Crystal record: PbYAgS2Se (Cmcm)

PbYAgS2Se was built from BaYAgS2Se (Cmcm) by replacing Ba by Pb.

Structure relaxed by HSE06 in our DFT code. Relaxed separately: r2SCAN (our DFT code) and r2SCAN+rVV10+SOC (our DFT code).

Computing times, on virtual CPUs of a shared AMD EPYC server
Method | k-points | One run
HSE06 (our DFT code) | 4×4×2 | 64 s on 2 CPUs
r2SCAN (our DFT code) | 7×7×3 | 1.9 min on 1 CPU
r2SCAN+rVV10+SOC (our DFT code) | 7×7×3 | 2.4 min on 4 CPUs
LMBJ (VASP) | 7×7×3 | not given
CAM-B3LYP (our DFT code) | 4×4×2 | 3.6 min on 2 CPUs
One run is the wall time to compute the 12-atom cell from scratch, at fixed geometry with those k-points, plus any analysis of its bands, orbitals and charges, which differs between methods. Semilocal runs correct the energies, forces and stresses of HSE06 (our DFT code) and CAM-B3LYP (our DFT code) for a coarse k-mesh, and a single run's time leaves them out.

A machine-learned potential finds that this structure, once disturbed, distorts and gains at least 24 meV per atom. The formation energy's elemental references include the S8 molecule. The HSE06 k-mesh is coarse, which can put its gap about 0.05 eV off.

The crystal is orthorhombic (Cmcm). Its primitive cell in extended XYZ format, in Å:
12
Lattice="2.0126 -6.7003 0 2.0126 6.7003 0 0 0 10.7511" pbc="T T T"
S 2.013 -1.789 0.625
S 2.013 1.789 10.126
S 2.013 1.789 6.001
S 2.013 -1.789 4.75
Se 2.013 -5.378 2.688
Se 2.013 5.378 8.063
Y 0 0 0
Y 0 0 5.376
Ag 2.013 -0.407 2.688
Ag 2.013 0.407 8.063
Pb 2.013 3.558 2.688
Pb 2.013 -3.558 8.063

Property | HSE06 | r2SCAN | r2SCAN+rVV10+SOC
Band gap (eV) | 1.89 | 1.50 | 1.16
Formation energy (eV/atom) | −1.133 | −1.194 | −1.184
Volume per atom (Å³) | 24.16 | 24.12 | 23.60
Harmonic-mean electron mass (m_e) | n/a | 0.460 | 0.501
Harmonic-mean hole mass (m_e) | n/a | 2.11 | 1.06

In HSE06 the gap is indirect. CAM-B3LYP typically makes a semiconductor's gap 2.5 eV too wide. The hybrid CAM-B3LYP in our DFT code disagrees on the band gap, giving 4.47 eV.

At 0 K, HSE06 finds it unstable, with imaginary vibration at the zone centre (down to 40i cm⁻¹).